Relaxed structures: WIr3

The amount of Y in WIr3 was varied, by putting it in place of one W atom in cells of 24 and 16 atoms. In each cell the atoms and the lattice relaxed.

WIr3 (P63/mmc), relaxed in rVV10 (our DFT code):
{"group": "P6_3/mmc", "cell": {"a": 5.591, "c": 4.463}, "sites": [["Ir", "6h", 0.1666, 0.3331, 0.75], ["W", "2c", "1/3", "2/3", 0.25]]}

Y substituting for W in WIr3 (P63/mmc), 16.7% Y, relaxed in r2SCAN (our DFT code):
{"group": "R32", "cell": {"a": 9.592, "c": 13.309}, "sites": [["Ir", "9d", 0, 0.8338, 0], ["Ir", "9e", 0, 0.5008, 0.5], ["Ir", "18f", 0.0006, 0.8281, 0.6704], ["Ir", "18f", 0.0074, 0.5032, 0.8322], ["W", "6c", 0, 0, 0.1685], ["W", "9d", 0, 0.3359, 0], ["Y", "3b", 0, 0, 0.5]]}

Y substituting for W in WIr3 (P63/mmc), 16.7% Y, relaxed in PBEsol (VASP):
{"group": "R32", "cell": {"a": 9.559, "c": 13.267}, "sites": [["Ir", "9d", 0, 0.8337, 0], ["Ir", "9e", 0, 0.5008, 0.5], ["Ir", "18f", 0.0006, 0.8285, 0.6701], ["Ir", "18f", 0.0067, 0.5031, 0.8323], ["W", "6c", 0, 0, 0.1683], ["W", "9d", 0, 0.3357, 0], ["Y", "3b", 0, 0, 0.5]]}

Y substituting for W in WIr3 (P63/mmc), 16.7% Y, relaxed in rVV10 (our DFT code):
{"group": "R32", "cell": {"a": 9.734, "c": 13.51}, "sites": [["Ir", "9d", 0, 0.8339, 0], ["Ir", "9e", 0, 0.5006, 0.5], ["Ir", "18f", 0.0006, 0.8286, 0.6703], ["Ir", "18f", 0.0071, 0.503, 0.8322], ["W", "6c", 0, 0, 0.1684], ["W", "9d", 0, 0.3358, 0], ["Y", "3b", 0, 0, 0.5]]}

Y substituting for W in WIr3 (P63/mmc), 16.7% Y, relaxed in HSE06 (our DFT code):
{"group": "R32", "cell": {"a": 9.549, "c": 13.243}, "sites": [["Ir", "9d", 0, 0.8335, 0], ["Ir", "9e", 0, 0.501, 0.5], ["Ir", "18f", 0.0006, 0.828, 0.6703], ["Ir", "18f", 0.0074, 0.5032, 0.8323], ["W", "6c", 0, 0, 0.1685], ["W", "9d", 0, 0.336, 0], ["Y", "3b", 0, 0, 0.5]]}

Y substituting for W in WIr3 (P63/mmc), 25% Y, relaxed in r2SCAN (our DFT code):
{"group": "P-6m2", "cell": {"a": 5.552, "c": 8.91}, "sites": [["Ir", "3j", 0.5023, 0.0046, 0], ["Ir", "3k", 0.0044, 0.5022, 0.5], ["Ir", "6n", 0.3428, 0.1714, 0.2595], ["W", "1b", 0, 0, 0.5], ["W", "2h", "1/3", "2/3", 0.2437], ["Y", "1a", 0, 0, 0]]}

Y substituting for W in WIr3 (P63/mmc), 25% Y, relaxed in PBEsol (VASP):
{"group": "P-6m2", "cell": {"a": 5.532, "c": 8.878}, "sites": [["Ir", "3j", 0.5023, 0.0045, 0], ["Ir", "3k", 0.0035, 0.5018, 0.5], ["Ir", "6n", 0.3421, 0.171, 0.2587], ["W", "1b", 0, 0, 0.5], ["W", "2h", "1/3", "2/3", 0.2442], ["Y", "1a", 0, 0, 0]]}

Y substituting for W in WIr3 (P63/mmc), 25% Y, relaxed in rVV10 (our DFT code):
{"group": "P-6m2", "cell": {"a": 5.634, "c": 9.046}, "sites": [["Ir", "3j", 0.5021, 0.0042, 0], ["Ir", "3k", 0.0045, 0.5022, 0.5], ["Ir", "6n", 0.342, 0.171, 0.2591], ["W", "1b", 0, 0, 0.5], ["W", "2h", "1/3", "2/3", 0.244], ["Y", "1a", 0, 0, 0]]}

Y substituting for W in WIr3 (P63/mmc), 25% Y, relaxed in HSE06 (our DFT code):
{"group": "P-6m2", "cell": {"a": 5.527, "c": 8.865}, "sites": [["Ir", "3j", 0.5024, 0.0048, 0], ["Ir", "3k", 0.0044, 0.5022, 0.5], ["Ir", "6n", 0.3433, 0.1717, 0.2593], ["W", "1b", 0, 0, 0.5], ["W", "2h", "1/3", "2/3", 0.2435], ["Y", "1a", 0, 0, 0]]}
